Relaxed structures from a DFT study of interstitial Cu in As2Te3 (C2/m)

They can include metastable forms and reference structures, such as a clean host or a free molecule. Learned potentials proposed many of the starting structures, and made any amorphous part.

A periodic cell (As20CuTe30, charge +1), relaxed in r2SCAN+rVV10:
51
Lattice="-0.8559 0 9.9521 7.3066 -10.0542 0.0239 7.3066 10.0542 0.0239" pbc="T T T"
Te 5.619 6.03 0.166
Te 5.378 -6.016 0.412
Te 5.381 -2.028 0.41
Te 12.738 0.039 0.394
Te 5.438 1.968 0.365
As 9.506 -4.026 1.078
As 2.839 -2.059 1.399
As 10.142 4.068 1.428
As 10.257 0.123 1.506
As 2.958 1.888 1.473
Cu 4.2 6.034 2.221
Te 7.431 4.013 2.742
Te 7.428 8.052 2.73
Te 7.535 -8.048 2.814
Te 7.531 0.005 2.837
Te 7.526 -4.022 2.954
Te 3.58 -4.022 3.407
Te 3.638 -0.055 3.368
Te 10.95 2.069 3.39
Te 11.146 -1.878 3.492
Te 3.837 3.886 3.464
As 1.15 -0.039 4.23
As 8.392 6.035 4.221
As 8.646 -6.115 4.334
As 8.652 -1.935 4.347
As 8.468 2.049 4.266
As 5.227 1.988 5.733
As 12.532 0.023 5.762
As 5.301 6.033 5.766
As 5.421 -5.99 5.851
As 5.42 -2.064 5.851
Te 10.137 -4.023 6.6
Te 2.916 -2.034 6.562
Te 10.059 0.041 6.607
Te 2.758 1.966 6.588
Te 10.222 4.042 6.587
Te 6.313 -8.069 7.279
Te 6.311 0.019 7.269
Te 6.229 3.967 7.262
Te 6.23 8.096 7.26
Te 6.397 -4.028 7.394
As 3.631 -4.025 8.597
As 10.927 -2.011 8.592
As 3.601 -0.041 8.565
As 10.901 2.048 8.596
As 3.622 4.016 8.565
Te 8.237 -6.153 9.523
Te 8.235 -1.895 9.528
Te 1.081 -0.017 9.604
Te 8.38 2.024 9.633
Te 8.398 6.03 9.553

A periodic cell (As20CuTe30, charge +3), relaxed in r2SCAN+rVV10:
51
Lattice="-0.8559 0 9.9521 7.3066 -10.0542 0.0239 7.3066 10.0542 0.0239" pbc="T T T"
Te 12.68 -0.003 0.343
Te 5.409 2.049 0.344
Te 5.415 6.135 0.278
Te 5.43 -6.038 0.402
Te 5.478 -2.043 0.391
As 10.093 0.093 1.24
As 10.214 -3.929 1.326
As 2.82 1.892 1.303
As 10.17 3.999 1.384
As 3.049 -2.102 1.477
Te 7.409 -0.014 2.686
Te 7.465 4.056 2.722
Te 7.517 -4.056 2.788
Te 7.572 -8.051 2.857
Te 7.525 8.03 2.961
Te 10.902 -1.895 3.278
Te 3.725 -4.097 3.387
Te 3.78 -0.011 3.424
Te 10.889 1.99 3.356
Te 3.814 3.974 3.39
As 8.446 -1.987 4.23
As 8.387 1.988 4.172
As 8.582 -5.991 4.282
As 8.569 5.952 4.311
As 1.328 0.053 4.358
Cu 5.65 7.687 4.718
As 4.786 5.549 5.341
As 5.239 1.874 5.725
As 5.432 -5.988 5.803
As 5.291 -2.008 5.758
As 12.729 0.168 5.796
Te 9.856 -4.033 6.616
Te 10.197 0.118 6.556
Te 10.225 4.043 6.595
Te 2.822 -2.018 6.655
Te 2.761 1.97 6.671
Te 6.197 4.028 7.006
Te 6.296 8.158 7.178
Te 6.303 -3.968 7.308
Te 6.294 -0.03 7.287
Te 6.377 -7.924 7.377
As 10.971 -1.966 8.417
As 3.617 -4.065 8.573
As 3.647 -0.047 8.575
As 10.993 2.042 8.571
As 3.617 3.969 8.594
Te 8.386 -2.027 9.539
Te 8.381 2.101 9.493
Te 1.094 -0.089 9.641
Te 8.393 6.067 9.639
Te 8.392 -6.077 9.662

A periodic cell (As20CuTe30, charge -1), relaxed in r2SCAN+rVV10:
51
Lattice="-0.8559 0 9.9521 7.3066 -10.0542 0.0239 7.3066 10.0542 0.0239" pbc="T T T"
Te 5.403 -6.021 0.379
Te 5.404 -2.027 0.381
Te 12.72 -0.004 0.43
Te 5.42 2.019 0.413
Te 5.407 6.03 0.394
As 10.116 -4.026 1.263
As 2.889 -2.024 1.366
As 10.177 0.032 1.406
As 2.873 1.984 1.383
As 10.194 4.036 1.395
Te 7.365 -4.025 2.631
Te 7.374 -8.012 2.678
Te 7.375 -0.033 2.679
Te 7.386 4.145 2.821
Te 7.389 7.926 2.807
Te 3.697 -4.017 3.361
Te 10.877 -1.999 3.435
Te 3.515 0.003 3.419
Te 3.575 4.013 3.412
Cu 5.396 6.045 3.411
Te 10.821 1.997 3.451
As 8.348 -5.979 4.134
As 8.345 -2.066 4.132
As 1.007 0.061 4.144
As 8.31 1.955 4.175
As 8.56 6.045 4.286
As 5.38 -6.011 5.807
As 5.387 -2.039 5.816
As 12.658 0.028 5.795
As 5.358 1.963 5.774
As 5.387 6.032 5.873
Te 10.189 -4.024 6.591
Te 2.886 -1.988 6.58
Te 10.175 0.003 6.635
Te 2.876 2.003 6.609
Te 10.185 4.001 6.599
Te 6.358 -8.03 7.242
Te 6.393 3.942 7.232
Te 6.392 8.131 7.239
Te 6.363 -4.026 7.303
Te 6.364 -0.016 7.256
As 3.58 -4.026 8.516
As 3.655 3.975 8.535
As 10.95 -1.972 8.562
As 3.654 0.019 8.589
As 10.957 1.988 8.608
Te 8.407 -6.058 9.554
Te 8.395 -1.995 9.562
Te 1.099 0.005 9.583
Te 8.406 2.009 9.613
Te 8.362 6.025 9.584

A periodic cell (As20CuTe30, atomic moments summing to 0.6 μB), relaxed in r2SCAN+rVV10:
51
Lattice="-0.8559 0 9.9521 7.3066 -10.0542 0.0239 7.3066 10.0542 0.0239" pbc="T T T"
Te 5.596 6.031 0.202
Te 5.396 -6.014 0.413
Te 5.399 -2.029 0.411
Te 12.74 0.025 0.399
Te 5.436 1.984 0.37
As 9.348 -4.023 1.091
As 2.848 -2.049 1.386
As 10.151 4.058 1.416
As 10.262 0.095 1.513
As 2.958 1.915 1.481
Cu 11.375 -4.019 2.192
Te 7.407 4.006 2.719
Te 7.406 8.054 2.71
Te 7.511 -8.05 2.805
Te 7.511 0.006 2.826
Te 7.384 -4.022 3.142
Te 3.549 -4.023 3.424
Te 3.618 -0.05 3.364
Te 10.931 2.061 3.39
Te 11.107 -1.896 3.489
Te 3.798 3.903 3.463
As 1.122 -0.045 4.207
As 8.438 2.056 4.242
As 8.349 6.034 4.194
As 8.609 -6.126 4.346
As 8.614 -1.922 4.358
As 5.276 1.992 5.749
As 12.583 0.015 5.777
As 5.355 6.03 5.787
As 5.464 -6 5.864
As 5.465 -2.052 5.862
Te 2.955 -2.033 6.545
Te 10.179 -4.022 6.587
Te 10.097 0.047 6.61
Te 2.794 1.964 6.587
Te 10.259 4.041 6.572
Te 6.298 3.967 7.242
Te 6.296 8.091 7.245
Te 6.351 -8.096 7.289
Te 6.348 0.049 7.284
Te 6.437 -4.025 7.379
As 3.649 -4.026 8.596
As 10.957 -2.023 8.595
As 3.597 -0.036 8.563
As 10.905 2.042 8.592
As 3.653 4.028 8.571
Te 8.258 -6.132 9.494
Te 8.254 -1.911 9.494
Te 8.401 6.029 9.542
Te 1.079 -0.013 9.594
Te 8.386 2.019 9.621

A periodic cell (As20CuTe30, charge +2, atomic moments summing to 0.7 μB), relaxed in r2SCAN+rVV10:
51
Lattice="-0.8559 0 9.9521 7.3066 -10.0542 0.0239 7.3066 10.0542 0.0239" pbc="T T T"
Te 5.42 2.029 0.339
Te 5.425 6.117 0.298
Te 5.409 -6.028 0.395
Te 5.465 -2.04 0.369
Te 12.688 0.017 0.367
As 10.225 -3.942 1.349
As 10.123 0.094 1.28
As 2.842 1.881 1.281
As 10.17 4.006 1.406
As 3.037 -2.092 1.458
Te 7.399 -0.025 2.692
Te 7.458 4.055 2.736
Te 7.567 -8.022 2.834
Te 7.5 -4.048 2.773
Te 7.516 8.042 2.924
Te 10.877 -1.9 3.322
Te 3.726 -4.076 3.38
Te 3.757 -0.011 3.401
Te 10.887 2.008 3.382
Te 3.782 3.959 3.385
As 8.395 -1.995 4.243
As 8.385 1.984 4.17
As 8.552 -5.991 4.269
As 1.307 0.058 4.316
As 8.573 5.974 4.288
Cu 5.666 7.697 4.711
As 4.802 5.561 5.359
As 5.274 1.884 5.745
As 5.423 -6.012 5.818
As 5.297 -2.018 5.761
As 12.727 0.149 5.817
Te 9.881 -4.037 6.649
Te 2.811 -2.006 6.628
Te 10.2 0.077 6.569
Te 2.791 1.993 6.642
Te 10.21 4.027 6.582
Te 6.224 4.015 7.039
Te 6.326 8.139 7.155
Te 6.299 -3.978 7.308
Te 6.307 -0.049 7.286
Te 6.387 -7.932 7.389
As 10.988 -1.985 8.436
As 3.595 -4.067 8.557
As 3.637 -0.029 8.555
As 10.981 2.035 8.578
As 3.625 3.988 8.578
Te 8.389 2.086 9.515
Te 8.394 -6.052 9.639
Te 8.402 -2.011 9.562
Te 1.108 -0.068 9.625
Te 8.383 6.068 9.624

A periodic cell (As20CuTe30, charge -1), relaxed in r2SCAN+rVV10:
51
Lattice="-0.8559 0 9.9521 7.3066 -10.0542 0.0239 7.3066 10.0542 0.0239" pbc="T T T"
Te 5.461 -2.003 0.326
Te 5.332 2.106 0.34
Te 5.471 -6.029 0.444
Te 5.225 6.104 0.459
Te 12.642 0.034 0.574
As 10.031 0.047 1.344
As 2.948 -2.171 1.359
As 2.848 1.965 1.398
As 10.209 4.052 1.356
As 9.982 -3.948 1.642
Te 7.226 0.132 2.452
Te 7.355 4.144 2.522
Te 7.48 7.992 2.679
Te 7.253 -3.901 2.826
Te 7.506 -8.18 2.932
Te 3.658 4.112 3.344
Te 3.637 -4.072 3.407
Te 3.71 -0.015 3.359
Te 10.706 2.028 3.37
Te 10.687 -1.876 3.486
As 8.194 2.097 4.019
As 8.133 -1.775 4.113
As 1.255 -0.181 4.236
As 8.406 5.984 4.152
As 8.731 -6.487 4.624
Cu 6.727 -5.143 4.996
As 5.374 -7.026 5.492
As 5.412 -1.809 5.743
As 5.146 2.139 5.712
As 5.366 6.117 5.846
As 12.905 0.102 6.029
Te 10.423 3.941 6.534
Te 10.155 -3.865 6.612
Te 2.911 -2.035 6.585
Te 10.353 0.069 6.583
Te 2.592 2.051 6.555
Te 6.49 -3.766 7.128
Te 6.252 0.246 7.212
Te 6.218 4.04 7.258
Te 6.423 7.944 7.455
Te 6.544 -8.101 7.642
As 3.834 -4.15 8.311
As 10.876 -1.927 8.629
As 3.434 4.243 8.643
As 3.625 -0.137 8.665
As 11.012 2.01 8.656
Te 8.3 -1.897 9.53
Te 8.425 2.086 9.525
Te 8.503 6.004 9.481
Te 8.256 -5.939 9.74
Te 1.076 -0.059 9.654

A periodic cell (As20CuTe30, charge +1), relaxed in HSE06:
51
Lattice="-0.8559 0 9.9521 7.3066 -10.0542 0.0239 7.3066 10.0542 0.0239" pbc="T T T"
Te 5.609 6.032 0.118
Te 5.411 1.979 0.344
Te 5.359 -6.016 0.386
Te 5.361 -2.028 0.386
Te 12.718 0.029 0.367
As 9.537 -4.026 1.098
As 2.846 -2.067 1.375
As 10.15 4.077 1.402
As 10.278 0.153 1.501
As 2.97 1.855 1.473
Cu 4.285 6.028 2.251
Te 7.458 4.008 2.736
Te 7.456 8.055 2.728
Te 7.572 -8.067 2.838
Te 7.599 -4.022 2.938
Te 7.577 0.021 2.851
Te 3.663 -0.061 3.332
Te 3.575 -4.023 3.386
Te 10.972 2.071 3.355
Te 11.155 -1.857 3.504
Te 3.841 3.862 3.481
As 1.205 -0.053 4.228
As 8.405 6.034 4.191
As 8.68 -6.131 4.334
As 8.69 -1.915 4.345
As 8.518 2.061 4.262
As 5.189 1.985 5.741
As 12.493 0.025 5.765
As 5.23 6.033 5.76
As 5.401 -5.987 5.877
As 5.405 -2.061 5.877
Te 10.1 -4.023 6.624
Te 2.912 -2.034 6.568
Te 10.037 0.055 6.617
Te 2.735 1.951 6.599
Te 10.216 4.044 6.595
Te 6.162 3.968 7.247
Te 6.16 8.096 7.248
Te 6.281 -8.07 7.284
Te 6.283 0.023 7.283
Te 6.377 -4.025 7.41
As 3.584 -0.05 8.548
As 3.637 -4.023 8.602
As 10.895 -2.021 8.607
As 10.89 2.059 8.577
As 3.592 4.026 8.582
Te 8.234 -6.135 9.559
Te 8.233 -1.915 9.566
Te 1.097 -0.012 9.619
Te 8.403 2.017 9.649
Te 8.417 6.031 9.559

A periodic cell (As20CuTe30, net moment 1 μB), relaxed in HSE06:
51
Lattice="-0.8559 0 9.9521 7.3066 -10.0542 0.0239 7.3066 10.0542 0.0239" pbc="T T T"
Te 5.59 6.032 0.163
Te 5.376 -6.019 0.392
Te 5.378 -2.023 0.393
Te 12.722 0.028 0.378
Te 5.412 1.982 0.355
As 9.478 -4.025 1.122
As 2.849 -2.059 1.348
As 10.154 4.067 1.374
As 10.281 0.142 1.508
As 2.971 1.867 1.48
Cu 4.234 6.027 2.262
Te 7.425 3.997 2.703
Te 7.425 8.063 2.696
Te 7.541 -8.086 2.83
Te 7.546 0.036 2.839
Te 7.523 -4.023 2.979
Te 3.639 -0.065 3.333
Te 3.531 -4.023 3.4
Te 10.951 2.076 3.36
Te 11.113 -1.853 3.516
Te 3.799 3.859 3.494
As 8.348 6.033 4.148
As 1.169 -0.074 4.2
As 8.483 2.083 4.229
As 8.625 -6.138 4.297
As 8.634 -1.907 4.303
As 12.528 0.019 5.792
As 5.221 1.987 5.766
As 5.282 6.031 5.815
As 5.453 -5.983 5.877
As 5.454 -2.064 5.876
Te 10.135 -4.022 6.621
Te 2.958 -2.033 6.559
Te 10.068 0.066 6.633
Te 2.762 1.943 6.612
Te 10.264 4.044 6.585
Te 6.308 -8.083 7.281
Te 6.308 0.039 7.28
Te 6.202 3.961 7.258
Te 6.202 8.102 7.26
Te 6.42 -4.022 7.401
As 3.583 -0.039 8.525
As 3.682 -4.023 8.623
As 10.913 -2.027 8.626
As 10.891 2.046 8.553
As 3.609 4.033 8.605
Te 8.437 6.03 9.536
Te 8.237 -6.126 9.571
Te 8.238 -1.921 9.576
Te 1.097 -0.013 9.604
Te 8.404 2.017 9.63

A periodic cell (As20CuTe30, charge -1), relaxed in HSE06:
51
Lattice="-0.8559 0 9.9521 7.3066 -10.0542 0.0239 7.3066 10.0542 0.0239" pbc="T T T"
Te 5.445 -1.991 0.332
Te 5.306 2.105 0.319
Te 5.455 -6.031 0.417
Te 12.631 0.034 0.548
Te 5.182 6.108 0.473
As 10.049 0.043 1.333
As 10.218 4.048 1.316
As 2.958 -2.19 1.351
As 2.854 1.947 1.395
As 9.973 -3.948 1.66
Te 7.27 0.133 2.462
Te 7.385 4.148 2.508
Te 7.511 7.993 2.675
Te 7.268 -3.885 2.824
Te 7.539 -8.197 2.978
Te 3.716 -0.018 3.347
Te 10.71 2.045 3.343
Te 3.648 4.114 3.329
Te 3.637 -4.064 3.364
Te 10.674 -1.88 3.471
As 8.221 2.107 3.992
As 8.147 -1.779 4.105
As 8.431 5.979 4.122
As 1.286 -0.196 4.236
As 8.753 -6.489 4.615
Cu 6.711 -5.128 5.011
As 5.38 -7.066 5.52
As 5.123 2.15 5.716
As 5.388 -1.804 5.758
As 5.32 6.109 5.864
As 12.927 0.108 6.057
Te 2.601 2.062 6.533
Te 10.457 3.933 6.533
Te 10.125 -3.86 6.648
Te 2.91 -2.041 6.602
Te 10.393 0.074 6.586
Te 6.466 -3.725 7.145
Te 6.206 0.257 7.204
Te 6.168 4.039 7.267
Te 6.385 7.918 7.456
Te 6.535 -8.098 7.654
As 3.838 -4.16 8.303
As 10.86 -1.922 8.631
As 11.008 2.004 8.649
As 3.595 -0.148 8.681
As 3.415 4.254 8.678
Te 8.319 -1.882 9.544
Te 8.445 2.084 9.52
Te 8.534 6.01 9.478
Te 1.085 -0.062 9.675
Te 8.262 -5.949 9.756

A periodic cell (As20CuTe30, charge +1), relaxed in DD-RSH-CAM:
51
Lattice="-0.8559 0 9.9521 7.3066 -10.0542 0.0239 7.3066 10.0542 0.0239" pbc="T T T"
Te 5.65 6.031 0.072
Te 5.417 1.978 0.336
Te 5.375 -6.018 0.404
Te 5.378 -2.026 0.405
Te 12.725 0.03 0.359
As 9.563 -4.026 1.125
As 2.834 -2.072 1.373
As 10.136 4.082 1.402
As 10.253 0.163 1.492
As 2.944 1.845 1.461
Cu 4.412 6.026 2.287
Te 7.448 4.006 2.731
Te 7.447 8.057 2.722
Te 7.582 -8.069 2.86
Te 7.59 0.021 2.874
Te 7.636 -4.021 2.976
Te 3.682 -0.079 3.336
Te 3.571 -4.021 3.4
Te 10.993 2.09 3.362
Te 11.184 -1.834 3.519
Te 3.869 3.837 3.496
As 1.22 -0.062 4.25
As 8.385 6.034 4.203
As 8.534 2.071 4.283
As 8.709 -6.143 4.381
As 8.723 -1.903 4.396
As 12.434 0.034 5.705
As 5.131 1.975 5.683
As 5.161 6.034 5.703
As 5.419 -5.974 5.867
As 5.426 -2.072 5.865
Te 10.038 -4.023 6.625
Te 2.917 -2.047 6.564
Te 9.986 0.07 6.624
Te 2.685 1.937 6.604
Te 10.217 4.056 6.592
Te 6.119 3.958 7.188
Te 6.116 8.107 7.19
Te 6.268 -8.079 7.277
Te 6.272 0.031 7.277
Te 6.409 -4.024 7.439
As 3.606 -0.061 8.549
As 3.663 -4.023 8.615
As 10.897 -2.01 8.589
As 10.912 2.074 8.581
As 3.594 4.015 8.564
Te 8.412 6.03 9.533
Te 8.223 -6.139 9.588
Te 8.223 -1.911 9.595
Te 1.079 -0.023 9.612
Te 8.386 2.027 9.641

A periodic cell (As20CuTe30, net moment 1 μB), relaxed in DD-RSH-CAM:
51
Lattice="-0.8559 0 9.9521 7.3066 -10.0542 0.0239 7.3066 10.0542 0.0239" pbc="T T T"
Te 5.639 6.032 0.116
Te 5.388 -6.02 0.415
Te 5.389 -2.02 0.415
Te 12.73 0.031 0.381
Te 5.421 1.979 0.357
As 9.51 -4.024 1.134
As 2.835 -2.063 1.361
As 10.139 4.071 1.386
As 10.255 0.14 1.503
As 2.945 1.868 1.474
Cu 4.332 6.028 2.279
Te 7.407 3.991 2.686
Te 7.406 8.07 2.678
Te 7.538 -8.077 2.834
Te 7.545 0.029 2.845
Te 7.549 -4.023 2.983
Te 3.636 -0.076 3.347
Te 3.521 -4.022 3.421
Te 10.947 2.088 3.372
Te 11.128 -1.831 3.532
Te 3.813 3.838 3.509
As 8.318 6.034 4.149
As 1.155 -0.077 4.212
As 8.469 2.087 4.243
As 8.636 -6.144 4.331
As 8.648 -1.903 4.339
As 12.493 0.033 5.748
As 5.185 1.973 5.724
As 5.258 6.032 5.772
As 5.474 -5.972 5.876
As 5.475 -2.075 5.874
Te 10.107 -4.023 6.616
Te 2.964 -2.046 6.554
Te 10.037 0.072 6.639
Te 2.73 1.934 6.618
Te 10.269 4.056 6.579
Te 6.178 3.95 7.221
Te 6.176 8.115 7.224
Te 6.309 -8.092 7.28
Te 6.31 0.046 7.279
Te 6.453 -4.022 7.428
As 3.61 -0.047 8.535
As 3.698 -4.023 8.621
As 10.925 -2.017 8.606
As 10.917 2.056 8.565
As 3.62 4.022 8.582
Te 8.433 6.029 9.517
Te 8.225 -6.131 9.587
Te 8.226 -1.915 9.593
Te 1.087 -0.02 9.602
Te 8.393 2.022 9.629

A periodic cell (As20CuTe30, charge -1), relaxed in DD-RSH-CAM:
51
Lattice="-0.8559 0 9.9521 7.3066 -10.0542 0.0239 7.3066 10.0542 0.0239" pbc="T T T"
Te 5.446 -1.992 0.322
Te 5.319 2.098 0.31
Te 5.463 -6.04 0.422
Te 5.215 6.11 0.463
Te 12.648 0.033 0.565
As 10.048 0.04 1.342
As 10.199 4.05 1.313
As 2.94 -2.179 1.363
As 2.849 1.956 1.398
As 9.975 -3.93 1.643
Te 7.267 0.14 2.455
Te 7.389 4.145 2.499
Te 7.512 8.007 2.694
Te 7.281 -3.898 2.761
Te 7.563 -8.173 2.958
Te 10.736 2.051 3.343
Te 3.699 4.115 3.322
Te 3.636 -4.08 3.371
Te 3.745 -0.023 3.353
Te 10.664 -1.873 3.488
As 8.231 2.112 4.011
As 8.118 -1.798 4.104
As 8.421 5.978 4.141
As 1.306 -0.179 4.262
As 8.793 -6.47 4.61
Cu 6.674 -5.116 4.998
As 5.355 -7.114 5.509
As 5.113 2.141 5.692
As 5.374 -1.829 5.755
As 5.315 6.11 5.851
As 12.932 0.162 6.035
Te 2.582 2.053 6.544
Te 10.439 3.924 6.538
Te 10.115 -3.858 6.65
Te 2.877 -2.051 6.599
Te 10.387 0.065 6.574
Te 6.46 -3.746 7.185
Te 6.202 0.245 7.195
Te 6.159 4.038 7.259
Te 6.391 7.918 7.451
Te 6.543 -8.08 7.698
As 3.841 -4.155 8.333
As 10.897 -1.921 8.629
As 11.009 1.998 8.644
As 3.598 -0.138 8.665
As 3.428 4.243 8.671
Te 8.318 -1.879 9.545
Te 8.431 2.074 9.516
Te 8.496 6.01 9.485
Te 1.069 -0.06 9.68
Te 8.248 -5.941 9.769
